Monoclinic Y6ScGaN8 from first principles

The starting structure is that of Y3ScN4 (R-3m), with half of the Sc replaced by Ga in one ordered arrangement.

The geometry is from PBEsol (Quantum ESPRESSO, 50 Ry cutoff) under symmetry constraints. Single-point runs followed with r2SCAN+rVV10 (VASP). Values from the machine-learned potential PET-OMat-S+D3(BJ) follow a separate relaxation.

Computing times, on virtual CPUs of a shared server
Method | k-points | One run
PBEsol (Quantum ESPRESSO) | 8×5×8 | 4.9 min on 16 CPUs
r2SCAN+rVV10 (VASP) | 8×5×8 | not given
PET-OMat-S+D3(BJ) | n/a | under 1 s on 1 CPU
One run is the wall time to compute the 16-atom cell from scratch, at fixed geometry with those k-points, plus any analysis of its bands, orbitals and charges, which differs between methods.

Property | Method and value
Band gap (eV) | PBEsol gives 0.26, r2SCAN+rVV10 gives 0.71
Formation energy (eV/atom) | PBEsol gives −1.627, PET-OMat-S+D3(BJ) gives −1.681
Volume per atom (Å³) | PBEsol gives 13.34, PET-OMat-S+D3(BJ) gives 13.42
Bulk modulus (GPa) | PET-OMat-S+D3(BJ) gives 166
Harmonic-mean electron mass (m_e) | r2SCAN+rVV10 gives 0.247
Harmonic-mean hole mass (m_e) | r2SCAN+rVV10 gives 0.44

At 0 K, PET-OMat-S+D3(BJ) finds it unstable, with imaginary vibration at the zone centre (down to 53i cm⁻¹).

The crystal is monoclinic, C2/m (No. 12), with a = 21.859 Å, b = 3.347 Å, c = 5.865 Å, β = 96.0°. Its sites are N 4i (0.5582, 0, 0.171), 4i (0.1849, 0, 0.057), 4i (0.0545, 0, 0.677), 4i (0.3151, 0, 0.442); Sc 2a (0, 0, 0); Ga 2d (0, 1/2, 1/2); Y 4i (0.3800, 0, 0.134), 4i (0.7497, 0, 0.250), 4i (0.1191, 0, 0.368). Y has 6 N at 2.35 to 2.44 Å; Sc has 6 N at 2.27 to 2.34 Å; Ga has 6 N at 2.24 to 2.42 Å.